Computed properties of BaIr2Sn2 (Fddd)

The starting structure is a calculated one from the Alexandria database (agm005831868).

Method
Our DFT code relaxed the cell in r2SCAN, with our DFT code's soft PAW datasets, plane waves to 500 eV, Gaussian smearing of 0.1 eV. That geometry also served for the hybrid HSE06 (our DFT code). A copy was also relaxed with PBEsol (our DFT code) and the machine-learned potential PET-OMAD-S.

Computing times, on virtual CPUs of a shared AMD EPYC server
Method | k-points | One run
r2SCAN (our DFT code) | 6×6×6 | 2.3 min on 1 CPU
r2SCAN (VASP) | 6×6×6 | not given
PBEsol (our DFT code) | 6×6×6 | 71 s on 1 CPU
MS0 (VASP) | 6×6×6 | not given
r2SCAN+D3(BJ) (our DFT code) | 6×6×6 | 75 s on 1 CPU
HSE06 (our DFT code) | 6×6×6 | 1.9 min on 12 CPUs
PET-OMAD-S | n/a | under 1 s on 1 CPU
One run is the wall time to compute the 10-atom cell from scratch, at fixed geometry with those k-points, plus any analysis of its bands, orbitals and charges, which differs between methods.

HSE06 tends to make a metal's bands too wide and its moments too large, so a GGA is often nearer to measurement. The density of states is a broadened average over interpolated bands, and can be 20% or more from the value at the Fermi level itself.

Structure
The crystal is orthorhombic (Fddd). Its primitive cell in extended XYZ format, in Å:
10
Lattice="0 5.7678 6.7882 3.2423 0 6.7882 3.2423 5.7678 0" pbc="T T T"
Sn 1.621 0.734 3.394
Sn 3.242 2.15 6.788
Sn 1.621 5.033 3.394
Sn 3.242 9.386 6.788
Ba 4.863 8.652 10.182
Ba 3.242 5.768 6.788
Ir 1.621 2.884 1.896
Ir 3.242 5.768 1.498
Ir 1.621 2.884 4.892
Ir 3.242 5.768 12.079

Stability
At 0 K, PBEsol finds it unstable against strain.

Properties
Property | r2SCAN | HSE06 | PBEsol | PET-OMAD-S
Formation energy (eV/atom) | −0.451 | n/a | −0.365 | −0.378
Volume per atom (Å³) | 25.39 | n/a | 24.62 | 24.42
Density of states at E_F (states/eV per atom) | 0.56 | 0.45 | 0.64 | n/a
Highest phonon at Γ (cm⁻¹) | n/a | n/a | 231 | 230

It has no band gap in r2SCAN. It has none in HSE06 either.